Relaxed structures: NiCu2Al4

One point defect at a time was put into NiCu2Al4: Ni-on-Al antisite; Al-on-Ni antisite; Cu vacancy. The perfect cell has 28 atoms. Its lattice was held, and the atoms relaxed.

NiCu2Al4 (I4/mmm), relaxed in PBEsol:
{"group": "I4/mmm", "cell": {"a": 5.734, "c": 5.867}, "sites": [["Al", "8f", 0.25, 0.25, 0.25], ["Cu", "4c", 0, 0.5, 0], ["Ni", "2a", 0, 0, 0]]}

A neutral Ni-on-Al antisite in NiCu2Al4 (I4/mmm), 28-atom cell, relaxed in r2SCAN:
{"group": "C2/m", "cell": {"a": 14.266, "b": 8.122, "c": 8.122, "beta": 124.7}, "sites": [["Al", "2b", 0, 0.5, 0], ["Al", "2c", 0, 0, 0.5], ["Al", "2d", 0, 0.5, 0.5], ["Al", "4e", 0.25, 0.25, 0], ["Al", "4f", 0.25, 0.25, 0.5], ["Al", "4i", 0.2385, 0, 0.2347], ["Al", "4i", 0.2478, 0.5, 0.2452], ["Al", "8j", 0.0032, 0.2334, 0.7591], ["Cu", "8j", 0.1236, 0.251, 0.1245], ["Cu", "8j", 0.1255, 0.252, 0.6261], ["Ni", "2a", 0, 0, 0], ["Ni", "4i", 0.1252, 0.5, 0.8711], ["Ni", "4i", 0.1289, 0, 0.3903]]}

A neutral Ni-on-Al antisite in NiCu2Al4 (I4/mmm), 28-atom cell, relaxed in PBEsol:
{"group": "C2/m", "cell": {"a": 14.263, "b": 8.109, "c": 8.109, "beta": 124.65}, "sites": [["Al", "2b", 0, 0.5, 0], ["Al", "2c", 0, 0, 0.5], ["Al", "2d", 0, 0.5, 0.5], ["Al", "4e", 0.25, 0.25, 0], ["Al", "4f", 0.25, 0.25, 0.5], ["Al", "4i", 0.2375, 0, 0.2328], ["Al", "4i", 0.2478, 0.5, 0.2449], ["Al", "8j", 0.0039, 0.2314, 0.7602], ["Cu", "8j", 0.1235, 0.2513, 0.1248], ["Cu", "8j", 0.1254, 0.2521, 0.6259], ["Ni", "2a", 0, 0, 0], ["Ni", "4i", 0.1254, 0.5, 0.8708], ["Ni", "4i", 0.1291, 0, 0.3908]]}

A neutral Al-on-Ni antisite in NiCu2Al4 (I4/mmm), 28-atom cell, relaxed in r2SCAN:
{"group": "I4/mmm", "cell": {"a": 8.122, "c": 11.729}, "sites": [["Al", "2a", 0, 0, 0], ["Al", "16n", 0, 0.2442, 0.3737], ["Al", "16n", 0, 0.2674, 0.1253], ["Cu", "8f", 0.25, 0.25, 0.25], ["Cu", "8h", 0.2484, 0.2484, 0], ["Ni", "2b", 0, 0, 0.5], ["Ni", "4d", 0, 0.5, 0.25]]}

A neutral Al-on-Ni antisite in NiCu2Al4 (I4/mmm), 28-atom cell, relaxed in PBEsol:
{"group": "I4/mmm", "cell": {"a": 8.109, "c": 11.733}, "sites": [["Al", "2a", 0, 0, 0], ["Al", "16n", 0, 0.2438, 0.3733], ["Al", "16n", 0, 0.268, 0.125], ["Cu", "8f", 0.25, 0.25, 0.25], ["Cu", "8h", 0.2489, 0.2489, 0], ["Ni", "2b", 0, 0, 0.5], ["Ni", "4d", 0, 0.5, 0.25]]}

A neutral Cu vacancy in NiCu2Al4 (I4/mmm), 28-atom cell, relaxed in r2SCAN:
{"group": "Fmmm", "cell": {"a": 11.486, "b": 11.486, "c": 11.729}, "sites": [["Al", "32p", 0.1208, 0.1246, 0.1233], ["Al", "32p", 0.1258, 0.1249, 0.3742], ["Cu", "4b", 0, 0, 0.5], ["Cu", "8e", 0.25, 0.25, 0], ["Cu", "8f", 0.25, 0.25, 0.25], ["Cu", "8i", 0, 0, 0.2489], ["Ni", "8d", 0.25, 0, 0.25], ["Ni", "8h", 0, 0.2472, 0.5]]}

A neutral Cu vacancy in NiCu2Al4 (I4/mmm), 28-atom cell, relaxed in PBEsol:
{"group": "Fmmm", "cell": {"a": 11.468, "b": 11.468, "c": 11.733}, "sites": [["Al", "32p", 0.1208, 0.1241, 0.1227], ["Al", "32p", 0.1258, 0.1249, 0.374], ["Cu", "4b", 0, 0, 0.5], ["Cu", "8e", 0.25, 0.25, 0], ["Cu", "8f", 0.25, 0.25, 0.25], ["Cu", "8i", 0, 0, 0.249], ["Ni", "8d", 0.25, 0, 0.25], ["Ni", "8h", 0, 0.2465, 0.5]]}
